Crystal record: NaCdP (F-43m)

NaCdP was built from NaCdAs (F-43m) by replacing As by P.

Method
We optimised the atoms and lattice with plane-wave r2SCAN in VASP, keeping the symmetry. We then ran the hybrid HSE06 (VASP) and RPA@r2SCAN (VASP) on the result. For comparison we relaxed it with PBEsol (Quantum ESPRESSO).

Computing times, on virtual CPUs of a shared Intel Xeon server
Method | k-points | One run
r2SCAN (VASP) | 7×7×7 | not given
r2SCAN (GPAW) | 7×7×7 | 27 s on 2 CPUs
PBEsol (Quantum ESPRESSO) | 7×7×7 | not given
r2SCAN+D3(BJ) (GPAW) | 7×7×7 | 48 s on 2 CPUs
SCAN+rVV10 (VASP) | 7×7×7 | not given
HSE06 (VASP) | 4×4×4 | not given
LC-ωPBE (VASP) | 4×4×4 | not given
RPA@r2SCAN (VASP) | n/a | not given
One run is the wall time to compute the 3-atom cell from scratch, at fixed geometry with those k-points, plus any analysis of its bands, orbitals and charges, which differs between methods. The RPA's time for a cell covers about twenty starts of its program, on the primitive cell and several k-meshes, which count as one run.

The formation energy's elemental references include orthorhombic P. The RPA's numerical error is about 5 meV per atom in a crystal with a clear gap and 15 in one without, or at times three times that, so it doesn't resolve smaller differences.

Structure
The crystal is cubic (F-43m). Its primitive cell in extended XYZ format, in Å:
3
Lattice="0 3.1854 3.1854 3.1854 0 3.1854 3.1854 3.1854 0" pbc="T T T"
Na 0 0 0
P 4.778 4.778 4.778
Cd 3.185 3.185 3.185

Properties
Band gap (eV): r2SCAN gives 0.55, HSE06 gives 0.89, PBEsol gives 0.11
Formation energy (eV/atom): r2SCAN gives −0.421, PBEsol gives −0.288, RPA@r2SCAN gives −0.389
Volume per atom (Å³): r2SCAN gives 21.55, PBEsol gives 21.17
Bulk modulus (GPa): PBEsol gives 50
Harmonic-mean electron mass (m_e): r2SCAN gives 0.054
Harmonic-mean hole mass (m_e): r2SCAN gives 0.14
Shear modulus (GPa): PBEsol gives 30
Debye temperature from elasticity (K): PBEsol gives 313

In r2SCAN the gap is direct; the valence edge is mainly P p; the conduction edge is mainly Cd s and P s. LC-ωPBE typically makes a semiconductor's gap 4.5 eV too wide. The hybrid LC-ωPBE in the program VASP disagrees on the band gap, giving 5.42 eV.

Stability
At 0 K, the machine-learned potential MACE-MPA-0 finds no imaginary vibration in a supercell of 24 atoms.